Orthorhombic Mg3Y2Au2 from first principles

This crystal was derived from Mg3Y2Cu2 (Cmmm) by replacing Cu by Au.

Our DFT code relaxed the cell in r2SCAN, with our DFT code's soft PAW datasets, plane waves to 500 eV, Gaussian smearing of 0.1 eV. A copy was also relaxed with the hybrid HSE06 (our DFT code), PBEsol (our DFT code) and the hybrid HISS+SOC (our DFT code).

Computing times, on virtual CPUs of a shared AMD EPYC server
Method | k-points | One run
r2SCAN (our DFT code) | 10×8×8 | 98 s on 1 CPU
r2SCAN (VASP) | 10×8×8 | not given
PBEsol (our DFT code) | 10×8×8 | 65 s on 1 CPU
rMS-RPBEl (VASP) | 10×8×8 | not given
r2SCAN+rVV10 (our DFT code) | 10×8×8 | 65 s on 1 CPU
HSE06 (our DFT code) | 8×7×7 | 43 s on 8 CPUs
HISS+SOC (our DFT code) | 8×7×7 | 3.2 min on 16 CPUs
One run is the wall time to compute the 7-atom cell from scratch, at fixed geometry with those k-points, plus any analysis of its bands, orbitals and charges, which differs between methods.

HSE06 tends to make a metal's bands too wide and its moments too large, so a GGA is often nearer to measurement. HISS+SOC tends to make a metal's bands too wide and its moments too large, so a GGA is often nearer to measurement. HISS is a doubly range-separated hybrid on PBE, with exact exchange only at middle range. The density of states is a broadened average over interpolated bands, and can be 20% or more from the value at the Fermi level itself.

Method | Formation energy (eV/atom) | Volume per atom (Å³) | Density of states within 0.4 eV of E_F (states/eV per atom)
r2SCAN | −0.528 | 24.08 | 0.55
HSE06 | −0.513 | 24.18 | 0.44
PBEsol | −0.495 | 23.48 | 0.59
HISS+SOC | n/a | 24.15 | 0.40

It has no band gap in r2SCAN. It has none in HSE06 or HISS+SOC either.

At 0 K, PBEsol finds almost no stiffness against one strain.

{"space_group": "Cmmm (No. 65)", "abc_angstrom": [4.592, 20.708, 3.545], "angles": [90, 90, 90], "sites": [["Mg", "2a", 0, 0, 0], ["Mg", "4j", 0, 0.4255, 0.5], ["Au", "4j", 0, 0.2933, 0.5], ["Y", "4i", 0, 0.172, 0]]}